Relaxed structures: NaMnCl3

Films of NaMnCl3 were cut with (0001) or (10-11) faces. Each has the bulk's composition, and bare surfaces. The in-plane lattice was held at the bulk's, and all atoms relaxed.

NaMnCl3 (R-3), spin-polarized, relaxed in HSE06:
{"group": "R-3", "cell": {"a": 6.628, "c": 18.744}, "sites": [["Cl", "18f", 0.0113, 0.3737, 0.9228], ["Mn", "6c", 0, 0, 0.3404], ["Na", "6c", 0, 0, 0.1454]]}

The (0001) surface of NaMnCl3 (R-3), 12.3 Å film, spin-polarized, relaxed in HSE06:
20
Lattice="6.6276 0 0 -3.3138 5.7397 0 0 0 24.5488" pbc="T T F"
Cl 0.839 1.878 7.631
Cl -2.107 4.074 7.631
Cl 1.267 5.527 7.631
Na 3.314 1.913 8.598
Mn 0 3.826 8.863
Mn 0 0 9.033
Cl -1.025 1.963 10.496
Cl 2.126 3.871 10.496
Cl -1.102 5.646 10.496
Na 3.314 1.913 12.154
Na 0 3.826 12.395
Cl 4.415 0.094 14.052
Cl 1.188 1.869 14.052
Cl 4.339 3.777 14.052
Mn 0 0 15.515
Mn 3.314 1.913 15.686
Na 0 3.826 15.951
Cl 2.046 0.212 16.918
Cl 5.42 1.666 16.918
Cl 2.475 3.861 16.918

The (0001) surface of NaMnCl3 (R-3), 12.3 Å film, spin-polarized, relaxed in PBEsol:
20
Lattice="6.5224 0 0 -3.2612 5.6486 0 0 0 24.5488" pbc="T T F"
Cl 0.796 1.853 7.669
Cl -2.055 4.033 7.669
Cl 1.259 5.411 7.669
Na 3.261 1.883 8.648
Mn 0 3.766 8.915
Mn 0 0 9.065
Cl -0.997 1.919 10.507
Cl 2.098 3.825 10.507
Cl -1.1 5.553 10.507
Na 3.261 1.883 12.161
Na 0 3.766 12.388
Cl 4.362 0.096 14.042
Cl 1.164 1.823 14.042
Cl 4.259 3.729 14.042
Mn 0 0 15.484
Mn 3.261 1.883 15.634
Na 0 3.766 15.901
Cl 2.003 0.237 16.88
Cl 5.316 1.616 16.88
Cl 2.465 3.796 16.88

The (0001) surface of NaMnCl3 (R-3), 12.3 Å film, spin-polarized, relaxed in r2SCAN:
20
Lattice="6.5774 0 0 -3.2887 5.6962 0 0 0 24.5488" pbc="T T F"
Cl 0.846 1.867 7.651
Cl -2.095 4.03 7.651
Cl 1.249 5.495 7.651
Na 3.289 1.899 8.687
Mn 0 3.797 8.884
Mn 0 0 9.048
Cl -1.019 1.939 10.52
Cl 2.119 3.844 10.52
Cl -1.099 5.609 10.52
Na 3.289 1.899 12.17
Na 0 3.797 12.379
Cl 4.388 0.087 14.029
Cl 1.17 1.852 14.029
Cl 4.308 3.757 14.029
Mn 0 0 15.501
Mn 3.289 1.899 15.665
Na 0 3.797 15.862
Cl 2.04 0.201 16.898
Cl 5.384 1.666 16.898
Cl 2.443 3.829 16.898

The (0001) surface of NaMnCl3 (R-3), 12.3 Å film, spin-polarized, relaxed in r2SCAN+rVV10:
20
Lattice="6.5345 0 0 -3.2672 5.659 0 0 0 24.5488" pbc="T T F"
Cl 0.85 1.855 7.672
Cl -2.086 3.995 7.672
Cl 1.235 5.468 7.672
Na 3.267 1.886 8.736
Mn 0 3.773 8.91
Mn 0 0 9.07
Cl -1.012 1.922 10.545
Cl 2.109 3.822 10.545
Cl -1.097 5.575 10.545
Na 3.267 1.886 12.173
Na 0 3.773 12.375
Cl 4.364 0.084 14.003
Cl 1.158 1.837 14.003
Cl 4.279 3.737 14.003
Mn 0 0 15.479
Mn 3.267 1.886 15.639
Na 0 3.773 15.813
Cl 2.032 0.191 16.877
Cl 5.353 1.664 16.877
Cl 2.417 3.804 16.877

The (10-11) surface of NaMnCl3 (R-3), 10.8 Å film, spin-polarized, relaxed in HSE06:
20
Lattice="6.6276 0 0 -3.3138 6.5353 0 0 0 23.0759" pbc="T T F"
Cl 2.714 1.031 6.279
Na 0.463 2.283 6.929
Cl -1.862 4.475 7.669
Mn -0.054 6.152 8.077
Cl 5.567 0.687 8.477
Cl 1.271 4.08 8.879
Mn 3.413 5.219 9.616
Cl 2.068 0.352 10.09
Na -0.038 2.269 10.621
Cl 4.227 3.489 11.242
Cl 2.401 6.238 11.834
Na 3.352 0.923 12.455
Cl 1.245 2.84 12.986
Mn 3.215 4.508 13.46
Cl -1.271 5.647 14.197
Cl 4.375 2.505 14.599
Mn 0.054 3.574 14.999
Cl 1.862 5.252 15.407
Na 2.851 0.909 16.146
Cl 0.6 2.16 16.797

The (10-11) surface of NaMnCl3 (R-3), 10.8 Å film, spin-polarized, relaxed in PBEsol:
20
Lattice="6.5224 0 0 -3.2612 6.4474 0 0 0 23.0759" pbc="T T F"
Cl 2.731 0.915 6.332
Na 0.508 2.206 6.988
Cl -1.83 4.366 7.76
Mn -0.039 6.016 8.137
Cl 5.478 0.654 8.527
Cl 1.278 4.006 8.915
Mn 3.367 5.152 9.652
Cl 2.053 0.344 10.087
Na -0.044 2.239 10.626
Cl 4.135 3.441 11.253
Cl 2.387 6.155 11.823
Na 3.305 0.91 12.45
Cl 1.208 2.804 12.989
Mn 3.155 4.444 13.424
Cl -1.278 5.59 14.16
Cl 4.305 2.494 14.549
Mn 0.039 3.58 14.939
Cl 1.83 5.23 15.316
Na 2.753 0.943 16.088
Cl 0.53 2.234 16.744

The (10-11) surface of NaMnCl3 (R-3), 10.8 Å film, spin-polarized, relaxed in r2SCAN:
20
Lattice="6.5774 0 0 -3.2887 6.48 0 0 0 23.0759" pbc="T T F"
Cl 2.647 1.078 6.371
Na 0.361 2.36 6.936
Cl -1.834 4.412 7.674
Mn -0.053 6.111 8.113
Cl 5.534 0.672 8.477
Cl 1.266 4.031 8.931
Mn 3.394 5.16 9.629
Cl 2.063 0.328 10.126
Na -0.034 2.213 10.612
Cl 4.206 3.443 11.241
Cl 2.372 6.201 11.835
Na 3.322 0.952 12.464
Cl 1.226 2.837 12.95
Mn 3.184 4.484 13.446
Cl -1.266 5.613 14.145
Cl 4.332 2.492 14.599
Mn 0.053 3.534 14.963
Cl 1.834 5.233 15.402
Na 2.928 0.804 16.14
Cl 0.641 2.086 16.705

The (10-11) surface of NaMnCl3 (R-3), 10.8 Å film, spin-polarized, relaxed in r2SCAN+rVV10:
20
Lattice="6.5345 0 0 -3.2672 6.417 0 0 0 23.0759" pbc="T T F"
Cl 2.617 1.119 6.412
Na 0.312 2.383 6.93
Cl -1.824 4.367 7.67
Mn -0.053 6.068 8.131
Cl 5.503 0.677 8.484
Cl 1.253 3.986 8.953
Mn 3.374 5.106 9.639
Cl 2.055 0.321 10.149
Na -0.03 2.185 10.607
Cl 4.186 3.398 11.242
Cl 2.349 6.153 11.834
Na 3.297 0.948 12.469
Cl 1.212 2.812 12.927
Mn 3.161 4.445 13.437
Cl -1.253 5.565 14.123
Cl 4.299 2.457 14.592
Mn 0.053 3.483 14.945
Cl 1.824 5.184 15.405
Na 2.955 0.75 16.146
Cl 0.65 2.015 16.663
